Crystal record: Sc2VCo5B2 (P4/mbm)

The starting structure is that of Sc2VIr5B2 (P4/mbm), with Ir replaced by Co.

Method
VASP relaxed the atoms and the lattice in PBE, with PBE PAW potentials (B, Sc_sv, V_pv, Co), a 520 eV cutoff, Gaussian smearing of 0.1 eV and 3×3×9 k-points along the computed cell's own vectors. The spins are collinear and spin–orbit coupling is left out, so no moment has an orbital part. An atom's moment is the part within a sphere round it, so the atoms' moments needn't add up to the cell's.

Computing times, on virtual CPUs of a shared server
Method | k-points | Work | Runs | Total CPU time
PBE (VASP) | 3×3×9 | 1 cell of 20 atoms, relaxed | 5 | 1.8 h
A total includes any relaxation, mostly from another method's geometry, and further runs for band edges, spin states, other properties or references, whose cells and meshes can differ.

The PBE formation energy is against the pure elements, each relaxed by the same method, and has no fitted corrections. In a test on known compounds, such values lay typically 0.05 eV per atom from measured enthalpies, and over 0.18 in one case of ten. It doesn't show whether the crystal is stable against other compounds.

Structure
The crystal is tetragonal (P4/mbm). Its 20-atom cell in POSCAR format:
Sc2VCo5B2
1.0
8.6496 0 0
0 8.6496 0
0 0 3.008
B Sc V Co
4 4 2 10
Direct
0.62 0.12 0
0.38 0.88 0
0.12 0.38 0
0.88 0.62 0
0.8249 0.3249 0
0.1751 0.6751 0
0.3249 0.1751 0
0.6751 0.8249 0
0.5 0.5 0
0 0 0
0.7182 0.5688 0.5
0.2818 0.4312 0.5
0.2182 0.9312 0.5
0.7818 0.0688 0.5
0.4312 0.7182 0.5
0.5688 0.2818 0.5
0.0688 0.2182 0.5
0.9312 0.7818 0.5
0.5 0 0.5
0 0.5 0.5

Spin moments in μB, in the same order of atoms:
PBE: 0.00 0.00 0.00 0.00 0.00 0.00 0.00 0.00 0.00 0.00 0.00 0.00 0.00 0.00 0.00 0.00 0.00 0.00 0.00 0.00

Results
Property | Method and value
Net spin moment of the 20-atom cell | PBE gives 0.00 μB
Formation energy | PBE gives −0.478 eV/atom
Volume | PBE gives 11.25 Å³ per atom

In PBE the state given has no atom with a moment of 0.1 μB or more, and no gap or one of under 0.1 eV. Its spins started with sizes of 2.5 μB on V and 2.5 μB on Co. The crystal was first relaxed from a start with parallel spins, and two other patterns of signs were then tried at that geometry. Both ended with much the same moments as the first. An order that wasn't tried may lie lower. The relaxation kept the symmetry of the atoms and their starting spins. Any distortions of under 0.02 Å were then averaged out.